Relaxed structures: Al6Se5S

Hydrostatic pressure was applied to Al6Se5S. The atoms and the lattice relaxed at each pressure.

Al6Se5S (P3m1), relaxed in r2SCAN+D4 (VASP):
{"group": "P3m1", "cell": {"a": 3.713, "c": 24.616}, "sites": [["Al", "1a", 0, 0, 0.0068], ["Al", "1a", 0, 0, 0.1114], ["Al", "1b", "1/3", "2/3", 0.6699], ["Al", "1b", "1/3", "2/3", 0.7745], ["Al", "1c", "2/3", "1/3", 0.3328], ["Al", "1c", "2/3", "1/3", 0.4374], ["S", "1b", "1/3", "2/3", 0.2935], ["Se", "1a", 0, 0, 0.623], ["Se", "1a", 0, 0, 0.8214], ["Se", "1b", "1/3", "2/3", 0.4843], ["Se", "1c", "2/3", "1/3", 0.1582], ["Se", "1c", "2/3", "1/3", 0.9599]]}

Al6Se5S (P3m1), at 0.5 GPa, relaxed in HSE06+D3 (VASP):
{"group": "P3m1", "cell": {"a": 3.692, "c": 24.538}, "sites": [["Al", "1a", 0, 0, 0.0066], ["Al", "1a", 0, 0, 0.1112], ["Al", "1b", "1/3", "2/3", 0.6698], ["Al", "1b", "1/3", "2/3", 0.7744], ["Al", "1c", "2/3", "1/3", 0.3331], ["Al", "1c", "2/3", "1/3", 0.4377], ["S", "1b", "1/3", "2/3", 0.2934], ["Se", "1a", 0, 0, 0.6226], ["Se", "1a", 0, 0, 0.8217], ["Se", "1b", "1/3", "2/3", 0.485], ["Se", "1c", "2/3", "1/3", 0.1584], ["Se", "1c", "2/3", "1/3", 0.9593]]}

Al6Se5S (P3m1), at 0.5 GPa, relaxed in rev-vdW-DF2 (VASP):
{"group": "P3m1", "cell": {"a": 3.72, "c": 24.109}, "sites": [["Al", "1a", 0, 0, 0.0057], ["Al", "1a", 0, 0, 0.1125], ["Al", "1b", "1/3", "2/3", 0.6687], ["Al", "1b", "1/3", "2/3", 0.7755], ["Al", "1c", "2/3", "1/3", 0.3317], ["Al", "1c", "2/3", "1/3", 0.4386], ["S", "1b", "1/3", "2/3", 0.2906], ["Se", "1a", 0, 0, 0.6195], ["Se", "1a", 0, 0, 0.8247], ["Se", "1b", "1/3", "2/3", 0.4877], ["Se", "1c", "2/3", "1/3", 0.1616], ["Se", "1c", "2/3", "1/3", 0.9565]]}

Al6Se5S (P3m1), at 0.5 GPa, relaxed in r2SCAN+D3(BJ) (VASP):
{"group": "P3m1", "cell": {"a": 3.699, "c": 24.18}, "sites": [["Al", "1a", 0, 0, 0.006], ["Al", "1a", 0, 0, 0.1121], ["Al", "1b", "1/3", "2/3", 0.6691], ["Al", "1b", "1/3", "2/3", 0.7752], ["Al", "1c", "2/3", "1/3", 0.3321], ["Al", "1c", "2/3", "1/3", 0.4383], ["S", "1b", "1/3", "2/3", 0.292], ["Se", "1a", 0, 0, 0.6213], ["Se", "1a", 0, 0, 0.823], ["Se", "1b", "1/3", "2/3", 0.4861], ["Se", "1c", "2/3", "1/3", 0.1599], ["Se", "1c", "2/3", "1/3", 0.9582]]}

Al6Se5S (P3m1), at 0.5 GPa, relaxed in r2SCAN+D4 (VASP):
{"group": "P3m1", "cell": {"a": 3.703, "c": 24.299}, "sites": [["Al", "1a", 0, 0, 0.0063], ["Al", "1a", 0, 0, 0.112], ["Al", "1b", "1/3", "2/3", 0.6693], ["Al", "1b", "1/3", "2/3", 0.775], ["Al", "1c", "2/3", "1/3", 0.3322], ["Al", "1c", "2/3", "1/3", 0.438], ["S", "1b", "1/3", "2/3", 0.2923], ["Se", "1a", 0, 0, 0.6217], ["Se", "1a", 0, 0, 0.8226], ["Se", "1b", "1/3", "2/3", 0.4855], ["Se", "1c", "2/3", "1/3", 0.1595], ["Se", "1c", "2/3", "1/3", 0.9587]]}

Al6Se5S (P3m1), at 1 GPa, relaxed in HSE06+D3 (VASP):
{"group": "P3m1", "cell": {"a": 3.682, "c": 24.231}, "sites": [["Al", "1a", 0, 0, 0.006], ["Al", "1a", 0, 0, 0.1117], ["Al", "1b", "1/3", "2/3", 0.6693], ["Al", "1b", "1/3", "2/3", 0.775], ["Al", "1c", "2/3", "1/3", 0.3324], ["Al", "1c", "2/3", "1/3", 0.4382], ["S", "1b", "1/3", "2/3", 0.2922], ["Se", "1a", 0, 0, 0.6214], ["Se", "1a", 0, 0, 0.8229], ["Se", "1b", "1/3", "2/3", 0.4861], ["Se", "1c", "2/3", "1/3", 0.1596], ["Se", "1c", "2/3", "1/3", 0.9581]]}

Al6Se5S (P3m1), at 1 GPa, relaxed in rev-vdW-DF2 (VASP):
{"group": "P3m1", "cell": {"a": 3.709, "c": 23.898}, "sites": [["Al", "1a", 0, 0, 0.0053], ["Al", "1a", 0, 0, 0.1128], ["Al", "1b", "1/3", "2/3", 0.6683], ["Al", "1b", "1/3", "2/3", 0.7758], ["Al", "1c", "2/3", "1/3", 0.3313], ["Al", "1c", "2/3", "1/3", 0.4389], ["S", "1b", "1/3", "2/3", 0.2898], ["Se", "1a", 0, 0, 0.6186], ["Se", "1a", 0, 0, 0.8255], ["Se", "1b", "1/3", "2/3", 0.4886], ["Se", "1c", "2/3", "1/3", 0.1624], ["Se", "1c", "2/3", "1/3", 0.9556]]}

Al6Se5S (P3m1), at 1 GPa, relaxed in r2SCAN+D3(BJ) (VASP):
{"group": "P3m1", "cell": {"a": 3.689, "c": 23.958}, "sites": [["Al", "1a", 0, 0, 0.0056], ["Al", "1a", 0, 0, 0.1125], ["Al", "1b", "1/3", "2/3", 0.6687], ["Al", "1b", "1/3", "2/3", 0.7755], ["Al", "1c", "2/3", "1/3", 0.3317], ["Al", "1c", "2/3", "1/3", 0.4386], ["S", "1b", "1/3", "2/3", 0.2912], ["Se", "1a", 0, 0, 0.6204], ["Se", "1a", 0, 0, 0.8239], ["Se", "1b", "1/3", "2/3", 0.4869], ["Se", "1c", "2/3", "1/3", 0.1608], ["Se", "1c", "2/3", "1/3", 0.9573]]}

Al6Se5S (P3m1), at 1 GPa, relaxed in r2SCAN+D4 (VASP):
{"group": "P3m1", "cell": {"a": 3.693, "c": 24.062}, "sites": [["Al", "1a", 0, 0, 0.0059], ["Al", "1a", 0, 0, 0.1124], ["Al", "1b", "1/3", "2/3", 0.6689], ["Al", "1b", "1/3", "2/3", 0.7754], ["Al", "1c", "2/3", "1/3", 0.3317], ["Al", "1c", "2/3", "1/3", 0.4384], ["S", "1b", "1/3", "2/3", 0.2915], ["Se", "1a", 0, 0, 0.6208], ["Se", "1a", 0, 0, 0.8235], ["Se", "1b", "1/3", "2/3", 0.4864], ["Se", "1c", "2/3", "1/3", 0.1604], ["Se", "1c", "2/3", "1/3", 0.9578]]}

Al6Se5S (P3m1), at 1.5 GPa, relaxed in HSE06+D3 (VASP):
{"group": "P3m1", "cell": {"a": 3.672, "c": 23.985}, "sites": [["Al", "1a", 0, 0, 0.0056], ["Al", "1a", 0, 0, 0.1122], ["Al", "1b", "1/3", "2/3", 0.6689], ["Al", "1b", "1/3", "2/3", 0.7754], ["Al", "1c", "2/3", "1/3", 0.3319], ["Al", "1c", "2/3", "1/3", 0.4386], ["S", "1b", "1/3", "2/3", 0.2913], ["Se", "1a", 0, 0, 0.6204], ["Se", "1a", 0, 0, 0.8239], ["Se", "1b", "1/3", "2/3", 0.4871], ["Se", "1c", "2/3", "1/3", 0.1606], ["Se", "1c", "2/3", "1/3", 0.9572]]}

Al6Se5S (P3m1), at 1.5 GPa, relaxed in rev-vdW-DF2 (VASP):
{"group": "P3m1", "cell": {"a": 3.698, "c": 23.724}, "sites": [["Al", "1a", 0, 0, 0.0051], ["Al", "1a", 0, 0, 0.1131], ["Al", "1b", "1/3", "2/3", 0.6681], ["Al", "1b", "1/3", "2/3", 0.7761], ["Al", "1c", "2/3", "1/3", 0.331], ["Al", "1c", "2/3", "1/3", 0.4391], ["S", "1b", "1/3", "2/3", 0.2891], ["Se", "1a", 0, 0, 0.6179], ["Se", "1a", 0, 0, 0.8262], ["Se", "1b", "1/3", "2/3", 0.4892], ["Se", "1c", "2/3", "1/3", 0.1632], ["Se", "1c", "2/3", "1/3", 0.9549]]}

Al6Se5S (P3m1), at 1.5 GPa, relaxed in r2SCAN+D3(BJ) (VASP):
{"group": "P3m1", "cell": {"a": 3.679, "c": 23.774}, "sites": [["Al", "1a", 0, 0, 0.0053], ["Al", "1a", 0, 0, 0.1128], ["Al", "1b", "1/3", "2/3", 0.6684], ["Al", "1b", "1/3", "2/3", 0.7758], ["Al", "1c", "2/3", "1/3", 0.3313], ["Al", "1c", "2/3", "1/3", 0.4389], ["S", "1b", "1/3", "2/3", 0.2905], ["Se", "1a", 0, 0, 0.6196], ["Se", "1a", 0, 0, 0.8246], ["Se", "1b", "1/3", "2/3", 0.4876], ["Se", "1c", "2/3", "1/3", 0.1615], ["Se", "1c", "2/3", "1/3", 0.9566]]}

Al6Se5S (P3m1), at 1.5 GPa, relaxed in r2SCAN+D4 (VASP):
{"group": "P3m1", "cell": {"a": 3.683, "c": 23.868}, "sites": [["Al", "1a", 0, 0, 0.0052], ["Al", "1a", 0, 0, 0.1123], ["Al", "1b", "1/3", "2/3", 0.6691], ["Al", "1b", "1/3", "2/3", 0.7763], ["Al", "1c", "2/3", "1/3", 0.3312], ["Al", "1c", "2/3", "1/3", 0.4384], ["S", "1b", "1/3", "2/3", 0.2905], ["Se", "1a", 0, 0, 0.6206], ["Se", "1a", 0, 0, 0.8248], ["Se", "1b", "1/3", "2/3", 0.487], ["Se", "1c", "2/3", "1/3", 0.1608], ["Se", "1c", "2/3", "1/3", 0.9567]]}

Al6Se5S (P3m1), at 2 GPa, relaxed in HSE06+D3 (VASP):
{"group": "P3m1", "cell": {"a": 3.662, "c": 23.79}, "sites": [["Al", "1a", 0, 0, 0.0053], ["Al", "1a", 0, 0, 0.1126], ["Al", "1b", "1/3", "2/3", 0.6685], ["Al", "1b", "1/3", "2/3", 0.7758], ["Al", "1c", "2/3", "1/3", 0.3316], ["Al", "1c", "2/3", "1/3", 0.4389], ["S", "1b", "1/3", "2/3", 0.2905], ["Se", "1a", 0, 0, 0.6196], ["Se", "1a", 0, 0, 0.8247], ["Se", "1b", "1/3", "2/3", 0.4878], ["Se", "1c", "2/3", "1/3", 0.1614], ["Se", "1c", "2/3", "1/3", 0.9564]]}

Al6Se5S (P3m1), at 2 GPa, relaxed in rev-vdW-DF2 (VASP):
{"group": "P3m1", "cell": {"a": 3.688, "c": 23.576}, "sites": [["Al", "1a", 0, 0, 0.0048], ["Al", "1a", 0, 0, 0.1134], ["Al", "1b", "1/3", "2/3", 0.6679], ["Al", "1b", "1/3", "2/3", 0.7764], ["Al", "1c", "2/3", "1/3", 0.3308], ["Al", "1c", "2/3", "1/3", 0.4394], ["S", "1b", "1/3", "2/3", 0.2885], ["Se", "1a", 0, 0, 0.6173], ["Se", "1a", 0, 0, 0.8269], ["Se", "1b", "1/3", "2/3", 0.4898], ["Se", "1c", "2/3", "1/3", 0.1638], ["Se", "1c", "2/3", "1/3", 0.9543]]}

Al6Se5S (P3m1), at 2 GPa, relaxed in r2SCAN+D3(BJ) (VASP):
{"group": "P3m1", "cell": {"a": 3.67, "c": 23.617}, "sites": [["Al", "1a", 0, 0, 0.0051], ["Al", "1a", 0, 0, 0.1131], ["Al", "1b", "1/3", "2/3", 0.6681], ["Al", "1b", "1/3", "2/3", 0.7761], ["Al", "1c", "2/3", "1/3", 0.3311], ["Al", "1c", "2/3", "1/3", 0.4391], ["S", "1b", "1/3", "2/3", 0.2899], ["Se", "1a", 0, 0, 0.619], ["Se", "1a", 0, 0, 0.8252], ["Se", "1b", "1/3", "2/3", 0.4883], ["Se", "1c", "2/3", "1/3", 0.1622], ["Se", "1c", "2/3", "1/3", 0.956]]}

Al6Se5S (P3m1), at 2 GPa, relaxed in r2SCAN+D4 (VASP):
{"group": "P3m1", "cell": {"a": 3.674, "c": 23.698}, "sites": [["Al", "1a", 0, 0, 0.005], ["Al", "1a", 0, 0, 0.1127], ["Al", "1b", "1/3", "2/3", 0.6687], ["Al", "1b", "1/3", "2/3", 0.7764], ["Al", "1c", "2/3", "1/3", 0.3309], ["Al", "1c", "2/3", "1/3", 0.4388], ["S", "1b", "1/3", "2/3", 0.29], ["Se", "1a", 0, 0, 0.6198], ["Se", "1a", 0, 0, 0.8253], ["Se", "1b", "1/3", "2/3", 0.4877], ["Se", "1c", "2/3", "1/3", 0.1616], ["Se", "1c", "2/3", "1/3", 0.9561]]}
